Relaxed structures: LaLuAl2O6

In LaLuAl2O6, every La atom was replaced by Sc or Y. Each began in the structure of LaLuAl2O6, and the atoms and the lattice relaxed within its symmetry.

LaLuAl2O6 (I-42m), unstable to distortion according to a learned potential, relaxed in PBEsol (GPAW):
{"group": "I-42m", "cell": {"a": 5.254, "c": 7.537}, "sites": [["Al", "4d", 0, 0.5, 0.25], ["La", "2b", 0, 0, 0.5], ["Lu", "2a", 0, 0, 0], ["O", "4c", 0, 0.5, 0], ["O", "8i", 0.1946, 0.1946, 0.7663]]}

ScLuAl2O6 (I-42m), unstable to distortion according to a learned potential, relaxed in r2SCAN (VASP):
{"group": "I-42m", "cell": {"a": 5.132, "c": 7.279}, "sites": [["Al", "4d", 0, 0.5, 0.25], ["Lu", "2a", 0, 0, 0], ["O", "4c", 0, 0.5, 0], ["O", "8i", 0.1801, 0.1801, 0.7404], ["Sc", "2b", 0, 0, 0.5]]}

ScLuAl2O6 (I-42m), unstable to distortion according to a learned potential, relaxed in PBEsol (GPAW):
{"group": "I-42m", "cell": {"a": 5.138, "c": 7.287}, "sites": [["Al", "4d", 0, 0.5, 0.25], ["Lu", "2a", 0, 0, 0], ["O", "4c", 0, 0.5, 0], ["O", "8i", 0.1772, 0.1772, 0.7398], ["Sc", "2b", 0, 0, 0.5]]}

YLuAl2O6 (I-42m), unstable to distortion according to a learned potential, relaxed in r2SCAN (VASP):
{"group": "I-42m", "cell": {"a": 5.179, "c": 7.401}, "sites": [["Al", "4d", 0, 0.5, 0.25], ["Lu", "2a", 0, 0, 0], ["O", "4c", 0, 0.5, 0], ["O", "8i", 0.1892, 0.1892, 0.7536], ["Y", "2b", 0, 0, 0.5]]}

YLuAl2O6 (I-42m), unstable to distortion according to a learned potential, relaxed in PBEsol (GPAW):
{"group": "I-42m", "cell": {"a": 5.183, "c": 7.406}, "sites": [["Al", "4d", 0, 0.5, 0.25], ["Lu", "2a", 0, 0, 0], ["O", "4c", 0, 0.5, 0], ["O", "8i", 0.1857, 0.1857, 0.7535], ["Y", "2b", 0, 0, 0.5]]}

YLuAl2O6 (I-42m), held on the lattice of LaLuAl2O6, relaxed in r2SCAN (VASP):
{"group": "I-42m", "cell": {"a": 5.254, "c": 7.529}, "sites": [["Al", "4d", 0, 0.5, 0.25], ["Lu", "2a", 0, 0, 0], ["O", "4c", 0, 0.5, 0], ["O", "8i", 0.1878, 0.1878, 0.7538], ["Y", "2b", 0, 0, 0.5]]}

YLuAl2O6 (I-42m), held on the lattice of LaLuAl2O6, relaxed in PBEsol (GPAW):
{"group": "I-42m", "cell": {"a": 5.254, "c": 7.537}, "sites": [["Al", "4d", 0, 0.5, 0.25], ["Lu", "2a", 0, 0, 0], ["O", "4c", 0, 0.5, 0], ["O", "8i", 0.1844, 0.1844, 0.7537], ["Y", "2b", 0, 0, 0.5]]}
